Monoclinic InGa3Te2Se2 from first principles

The starting structure is that of GaSe (R3m), with 1/2 of the Se replaced by Te and 1/4 of the Ga replaced by In in one ordered arrangement.

Structure relaxed by HSE06+D3 in the program VASP. Also run on that structure: G0W0@r2SCAN (VASP). Relaxed separately: r2SCAN+D3(BJ) (VASP).

Computing times, on virtual CPUs of a shared Intel Xeon server
Method | k-points | One run
HSE06+D3 (VASP) | 4×3×4 | 26 min on 16 CPUs
r2SCAN+D3(BJ) (VASP) | 6×4×6 | 2.4 min on 4 CPUs
r2SCAN (VASP) | 6×4×6 | 6.1 min on 2 CPUs
MS0 (VASP) | 6×4×6 | 6.3 min on 2 CPUs
G0W0@r2SCAN (VASP) | 6×3×6 | 79 min on 16 CPUs
One run is the wall time to compute the 8-atom cell from scratch, at fixed geometry with those k-points, plus any analysis of its bands, orbitals and charges, which differs between methods. Semilocal runs correct the energies, forces and stresses of HSE06+D3 (VASP) for a coarse k-mesh, and a single run's time leaves them out.

The G0W0@r2SCAN gap is rough, as its basis and k-mesh aren't fully converged. Spin-orbit coupling is left out of the properties listed below, though the crystal holds Te. HSE06+D3 (VASP): In tests on layered crystals, this functional mostly had a layer's own lattice within 1%, but put the layers 2 to 3% too far apart. The HSE06+D3 k-mesh is coarse, which can put its gap about 0.05 eV off.

The crystal is monoclinic (Cm). Its primitive cell in fractional coordinates:
a, b, c = 3.975, 6.898, 8.799 Å; α, β, γ = 97.79°, 103.05°, 90°
Ga 0.0717 0.0306 0.1435
Ga 0.4154 0.4681 0.8307
Ga 0.9257 0.9779 0.8513
Se 0.8549 0.2783 0.7098
Se 0.3612 0.7905 0.7224
In 0.5677 0.5174 0.1353
Te 0.1571 0.3768 0.3143
Te 0.6484 0.8943 0.2967

Method | Band gap (eV) | Formation energy (eV/atom) | Volume per atom (Å³) | Harmonic-mean electron mass (m_e)
HSE06+D3 | 0.97 | n/a | 29.09 | n/a
G0W0@r2SCAN | 1.13 | n/a | n/a | n/a
r2SCAN+D3(BJ) | 0.57 | −0.487 | 28.76 | 0.123

In HSE06+D3 the valence edge is mainly Se p and Te p. Rev-vdW-DF2 in the program VASP disagrees on the band gap, giving 0.14 eV.

At 0 K, the machine-learned potential SevenNet-l3i5+D3(BJ) finds no imaginary vibration in a supercell of 32 atoms.